Relaxed structures: TiIrO4

One point defect at a time was put into TiIrO4: O vacancy (next to 2 Ir and 1 Ti); Ir vacancy. The perfect cell has 24 atoms. Its lattice was held, and the atoms relaxed.

A neutral Ir vacancy in TiIrO4 (Cmmm), 24-atom cell, relaxed in PBE (Quantum ESPRESSO):
{"group": "Immm", "cell": {"a": 6.48, "b": 6.529, "c": 12.344}, "sites": [["Ir", "2b", 0, 0.5, 0.5], ["Ir", "4j", 0, 0.5, 0.244], ["O", "4e", 0.1956, 0, 0], ["O", "4f", 0.1889, 0, 0.5], ["O", "8l", 0, 0.2878, 0.1443], ["O", "8l", 0, 0.3113, 0.3725], ["O", "8m", 0.1979, 0, 0.2532], ["Ti", "4i", 0, 0, 0.1285], ["Ti", "4i", 0, 0, 0.3889]]}
